WPd2Au (R-3m)

This crystal was modelled from VPd2Au (P4/mmm) by relaxing it anew from a structure of space group R-3m, then replacing V by W.

r2SCAN: meta-GGA DFT (our DFT code), gave the structure
HSE06: hybrid DFT (our DFT code), relaxed for itself
PBEsol: plane-wave DFT (our DFT code), relaxed for itself
RPA@r2SCAN: random-phase approximation (VASP), at the r2SCAN geometry

Computing times, on virtual CPUs of a shared Intel Xeon server
Method | k-points | One run
r2SCAN (our DFT code) | 16×16×16 | 3.2 min on 1 CPU
PBEsol (our DFT code) | 16×16×16 | 1.9 min on 1 CPU
LAK (VASP) | 16×16×16 | not given
OFR2 (VASP) | 16×16×16 | not given
HSE06 (our DFT code) | 13×13×13 | 55 s on 16 CPUs
RPA@r2SCAN (VASP) | n/a | not given
PBEsol+DMFT (w2dynamics) | 14×14×14 | not given
One run is the wall time to compute the 4-atom cell from scratch, at fixed geometry with those k-points, plus any analysis of its bands, orbitals and charges, which differs between methods. The RPA's time for a cell covers about twenty starts of its program, on the primitive cell and several k-meshes, which count as one run. DMFT's k-points and times are for primitive cells, which can have fewer atoms, and one run covers its bands and all the iterations of its loop.

r2SCAN: This metal's shear constants change too much with the k-mesh or smearing to give. The RPA's numerical error is about 5 meV per atom in a crystal with a clear gap and 15 in one without, or at times three times that, so it doesn't resolve smaller differences. The Fermi velocity is from interpolated bands, which at times puts it 10 to 20% too low. HSE06 tends to make a metal's bands too wide and its moments too large, so a GGA is often nearer to measurement. The density of states is a broadened average over interpolated bands, and can be 20% or more from the value at the Fermi level itself.

The crystal is trigonal (R-3m). Its primitive cell in POSCAR format:
WPd2Au
1.0
-2.8072 0 0
1.4036 -2.4311 0
1.4036 0.8104 9.2168
W Pd Au
1 2 1
Direct
0 0 0
0.5079 0.254 0.7619
0.4921 0.746 0.2381
0 0.5 0.5

At 0 K, PBEsol finds no imaginary vibration at the zone centre, though HSE06 finds it unstable against strain.

Property | r2SCAN | HSE06 | PBEsol | RPA@r2SCAN
Formation energy (eV/atom) | −0.004 | −0.010 | −0.038 | 0.011
Volume per atom (Å³) | 15.73 | 15.67 | 15.38 | n/a
Bulk modulus (GPa) | 200 | n/a | 218 | n/a
Density of states at E_F (states/eV per atom) | 0.77 | 0.64 | 0.81 | n/a
Highest phonon at Γ (cm⁻¹) | n/a | 199 | 206 | n/a
Mean Fermi velocity (10⁵ m/s) | 4.9 | 5.7 | 4.7 | n/a

It has no band gap in r2SCAN, and the states at the Fermi level are mainly Pd d and W d. It has none in HSE06 either. Dynamical mean-field theory (PBEsol+DMFT in w2dynamics; U = 5.1 eV and J = 0.7 eV on Pd d) describes the paramagnet at 600 K. Such results depend on U and J. The paramagnet is a Fermi liquid. It has a mass enhancement of 1.0 and no large unscreened d moment.